Crystal record: TiV3Mo2Ru2N4 (C2)

This crystal was modelled from Ti2MoRuN2 (Imm2; itself made from Ti2N by substitution) by replacing 75% of the Ti by V in an ordered pattern.

Our DFT code relaxed the cell in r2SCAN, with our DFT code's soft PAW datasets, plane waves to 500 eV, Gaussian smearing of 0.1 eV. A copy was also relaxed with PBEsol (our DFT code) and the machine-learned potential PET-MAD-S 1.6.

Computing times, on virtual CPUs of a shared AMD EPYC server
Method | k-points | One run
r2SCAN (our DFT code) | 7×7×5 | 2.1 min on 1 CPU
PBEsol (our DFT code) | 7×7×5 | 87 s on 1 CPU
TPSS (VASP) | 7×7×5 | not given
PET-MAD-S 1.6 | n/a | under 1 s on 1 CPU
One run is the wall time to compute the 12-atom cell from scratch, at fixed geometry with those k-points, plus any analysis of its bands, orbitals and charges, which differs between methods.

The density of states is a broadened average over interpolated bands, and can be 20% or more from the value at the Fermi level itself.

The crystal is monoclinic (C2). Its primitive cell in POSCAR format:
TiV3Mo2Ru2N4
1.0
2.0569 2.0668 -3.9525
2.0569 2.0668 3.9525
4.1185 -4.1383 0
N V Ti Mo Ru
4 3 1 2 2
Direct
0.9968 0.4943 0.2542
0.5057 0.0032 0.7458
0.005 0.995 0
0.5059 0.4941 0.5
0.2417 0.2515 0.2528
0.7485 0.7583 0.7472
0.7662 0.2338 0.5
0.2627 0.7373 0
0.7505 0.7645 0.2609
0.2355 0.2495 0.7391
0.7434 0.2566 0
0.2381 0.7619 0.5

At 0 K, r2SCAN finds no imaginary vibration at the zone centre. Its r2SCAN energy of mixing from Ti2MoRuN2 and V2MoRuN2 in the Imm2 structure is +8 meV/atom.

Formation energy (eV/atom): r2SCAN gives −0.593, PBEsol gives −0.632, PET-MAD-S 1.6 gives −0.622
Volume per atom (Å³): r2SCAN gives 11.21, PBEsol gives 11.03, PET-MAD-S 1.6 gives 11.16
Bulk modulus (GPa): PBEsol gives 244, PET-MAD-S 1.6 gives 237
Density of states within 0.4 eV of E_F (states/eV per atom): r2SCAN gives 0.62, PBEsol gives 0.69

It has no band gap in r2SCAN, and the states at the Fermi level are mainly V d and Ru d.